Crystal record: HfTiSn2Se2Te6 (P1)

This crystal was modelled from HfZrSeTe3 (Cm; itself made from ZrTe2 by substitution) by replacing 50% of the Hf by Ti in an ordered pattern, then replacing Zr by Sn.

The geometry is from r2SCAN+D3(BJ) (our DFT code, 500 eV cutoff). Single-point runs followed with the hybrid HSE06+D3(BJ) (our DFT code). Values from rVV10 (our DFT code) follow a separate relaxation.

Computing times, on virtual CPUs of a shared AMD EPYC server
Method | k-points | One run
r2SCAN+D3(BJ) (our DFT code) | 6×6×5 | 2.9 min on 4 CPUs
r2SCAN+D3(BJ) (VASP) | 6×6×5 | not given
rVV10 (our DFT code) | 6×6×5 | 2.7 min on 4 CPUs
r2SCAN+D3(BJ)-ATM (our DFT code) | 6×6×5 | 3 min on 2 CPUs
HISS (our DFT code) | 3×3×3 | 2.9 min on 2 CPUs
HSE06+D3(BJ) (our DFT code) | 6×6×5 | 2.1 min on 16 CPUs
One run is the wall time to compute the 12-atom cell from scratch, at fixed geometry with those k-points, plus any analysis of its bands, orbitals and charges, which differs between methods.

HSE06+D3(BJ) tends to make a metal's bands too wide and its moments too large, so a GGA is often nearer to measurement. The density of states is a broadened average over interpolated bands, and can be 20% or more from the value at the Fermi level itself.

The crystal is triclinic (P1). Its primitive cell in POSCAR format:
HfTiSn2Se2Te6
1.0
7.4397 1.93 -0.1684
4.3512 -1.9217 6.18
3.0825 -3.8434 -6.3466
Se Sn Te Ti Hf
2 2 6 1 1
Direct
0.7294 0.0477 0.8404
0.2172 0.5479 0.3352
0.0095 0.0013 0.5046
0.5095 0.5014 0.0052
0.7837 0.479 0.6528
0.2761 0.9781 0.1489
0.1943 0.5384 0.8401
0.7054 0.0251 0.3272
0.3014 0.9559 0.6849
0.8133 0.443 0.1728
0.9805 0.99 0.9947
0.4798 0.4922 0.4931

Method | Formation energy (eV/atom) | Volume per atom (Å³) | Density of states within 0.4 eV of E_F (states/eV per atom)
r2SCAN+D3(BJ) | −0.575 | 29.94 | 0.36
HSE06+D3(BJ) | n/a | n/a | 0.25
rVV10 | −0.443 | 30.53 | 0.55

It has no band gap in r2SCAN+D3(BJ). It has none in HSE06+D3(BJ) either.